Relaxed structures: Sr5Ag2In

One point defect at a time was put into Sr5Ag2In: In-on-Ag antisite (site 2 of 2); In vacancy. The perfect cell has 32 atoms. Its lattice was held, and the atoms relaxed.

A neutral In vacancy in Sr5Ag2In (Fmmm), 32-atom cell, relaxed in r2SCAN:
{"group": "C222", "cell": {"a": 12.168, "b": 15.878, "c": 12.168}, "sites": [["Ag", "4k", 0.25, 0.25, 0.1325], ["Ag", "4k", 0.25, 0.25, 0.3691], ["Ag", "8l", 0.1317, 0.2489, 0.7479], ["In", "2a", 0, 0, 0], ["In", "2b", 0, 0.5, 0], ["In", "2d", 0, 0, 0.5], ["Sr", "4g", 0, 0.2447, 0], ["Sr", "4h", 0, 0.2368, 0.5], ["Sr", "8l", 0.0772, 0.389, 0.2472], ["Sr", "8l", 0.0823, 0.105, 0.2491], ["Sr", "8l", 0.2481, 0.3928, 0.9198], ["Sr", "8l", 0.2483, 0.3913, 0.579]]}

A neutral In vacancy in Sr5Ag2In (Fmmm), 32-atom cell, relaxed in PBEsol:
{"group": "C222", "cell": {"a": 11.988, "b": 15.584, "c": 11.988}, "sites": [["Ag", "4k", 0.25, 0.25, 0.1311], ["Ag", "4k", 0.25, 0.25, 0.3706], ["Ag", "8l", 0.1304, 0.2489, 0.7482], ["In", "2a", 0, 0, 0], ["In", "2b", 0, 0.5, 0], ["In", "2d", 0, 0, 0.5], ["Sr", "4g", 0, 0.2465, 0], ["Sr", "4h", 0, 0.2372, 0.5], ["Sr", "8l", 0.0786, 0.3891, 0.248], ["Sr", "8l", 0.0831, 0.1057, 0.2488], ["Sr", "8l", 0.2478, 0.391, 0.5802], ["Sr", "8l", 0.2485, 0.3925, 0.919]]}
